Relaxed structures: La6Ag5Al

The outermost plane of Ag on both faces of a (010) film of La6Ag5Al was replaced by Mg, Zn or Au. The film has 12 atoms in its cell. They relaxed, at the in-plane lattice that an earlier step gave it.

A (010) film of La6Ag5Al, about 8 Å thick ({110} on the underlying cubic axes), relaxed in PBEsol (our DFT code):
12
Lattice="7.5775 0 0 0 5.269 0 0 0 18.384" pbc="T T F"
La 1.918 0 6.569
La 5.659 0 6.569
Ag 0 2.634 6.696
Ag 3.789 2.634 6.843
Ag 0 0 9.192
Al 3.789 0 9.192
La 1.845 2.634 9.192
La 5.733 2.634 9.192
Ag 3.789 2.634 11.541
Ag 0 2.634 11.688
La 1.918 0 11.815
La 5.659 0 11.815

A (010) film of La6Ag5Al, about 8 Å thick ({110} on the underlying cubic axes), relaxed in r2SCAN (VASP):
12
Lattice="7.5775 0 0 0 5.269 0 0 0 18.384" pbc="T T F"
La 1.923 0 6.506
La 5.655 0 6.506
Ag 0 2.634 6.641
Ag 3.789 2.634 6.767
Ag 0 0 9.192
Al 3.789 0 9.192
La 1.85 2.634 9.192
La 5.727 2.634 9.192
Ag 3.789 2.634 11.617
Ag 0 2.634 11.743
La 1.923 0 11.878
La 5.655 0 11.878

A (010) film of La6Ag5Al, about 8 Å thick ({110} on the underlying cubic axes), with Mg for the outermost Ag, relaxed in PBEsol (our DFT code):
12
Lattice="7.5775 0 0 0 5.269 0 0 0 18.2451" pbc="T T F"
Mg 0 2.634 6.172
Mg 3.789 2.634 6.339
La 1.901 0 6.59
La 5.676 0 6.59
Ag 0 0 9.123
Al 3.789 0 9.123
La 1.869 2.634 9.123
La 5.709 2.634 9.123
La 1.901 0 11.655
La 5.676 0 11.655
Mg 3.789 2.634 11.907
Mg 0 2.634 12.073

A (010) film of La6Ag5Al, about 8 Å thick ({110} on the underlying cubic axes), with Mg for the outermost Ag, relaxed in r2SCAN (VASP):
12
Lattice="7.5775 0 0 0 5.269 0 0 0 18.2451" pbc="T T F"
Mg 0 2.634 6.073
Mg 3.789 2.634 6.312
La 1.894 0 6.506
La 5.683 0 6.506
Ag 0 0 9.123
Al 3.789 0 9.123
La 1.855 2.634 9.123
La 5.723 2.634 9.123
La 1.894 0 11.739
La 5.683 0 11.739
Mg 3.789 2.634 11.933
Mg 0 2.634 12.172

A (010) film of La6Ag5Al, about 8 Å thick ({110} on the underlying cubic axes), with Zn for the outermost Ag, relaxed in PBEsol (our DFT code):
12
Lattice="7.5775 0 0 0 5.269 0 0 0 18.2451" pbc="T T F"
La 1.915 0 6.552
La 5.662 0 6.552
Zn 0 2.634 6.604
Zn 3.789 2.634 6.728
Ag 0 0 9.123
Al 3.789 0 9.123
La 1.849 2.634 9.123
La 5.728 2.634 9.123
Zn 3.789 2.634 11.517
Zn 0 2.634 11.642
La 1.915 0 11.693
La 5.662 0 11.693

A (010) film of La6Ag5Al, about 8 Å thick ({110} on the underlying cubic axes), with Zn for the outermost Ag, relaxed in r2SCAN (VASP):
12
Lattice="7.5775 0 0 0 5.269 0 0 0 18.2451" pbc="T T F"
La 1.918 0 6.479
La 5.66 0 6.479
Zn 0 2.634 6.537
Zn 3.789 2.634 6.668
Ag 0 0 9.123
Al 3.789 0 9.123
La 1.85 2.634 9.123
La 5.728 2.634 9.123
Zn 3.789 2.634 11.577
Zn 0 2.634 11.708
La 1.918 0 11.766
La 5.66 0 11.766

A (010) film of La6Ag5Al, about 8 Å thick ({110} on the underlying cubic axes), with Au for the outermost Ag, relaxed in PBEsol (our DFT code):
12
Lattice="7.5775 0 0 0 5.269 0 0 0 18.2451" pbc="T T F"
La 1.925 0 6.479
La 5.652 0 6.479
Au 0 2.634 6.731
Au 3.789 2.634 6.84
Ag 0 0 9.123
Al 3.789 0 9.123
La 1.848 2.634 9.123
La 5.73 2.634 9.123
Au 3.789 2.634 11.405
Au 0 2.634 11.514
La 1.925 0 11.766
La 5.652 0 11.766

A (010) film of La6Ag5Al, about 8 Å thick ({110} on the underlying cubic axes), with Au for the outermost Ag, relaxed in r2SCAN (VASP):
12
Lattice="7.5775 0 0 0 5.269 0 0 0 18.2451" pbc="T T F"
La 1.929 0 6.418
La 5.648 0 6.418
Au 0 2.634 6.681
Au 3.789 2.634 6.764
Ag 0 0 9.123
Al 3.789 0 9.123
La 1.853 2.634 9.123
La 5.724 2.634 9.123
Au 3.789 2.634 11.481
Au 0 2.634 11.564
La 1.929 0 11.827
La 5.648 0 11.827
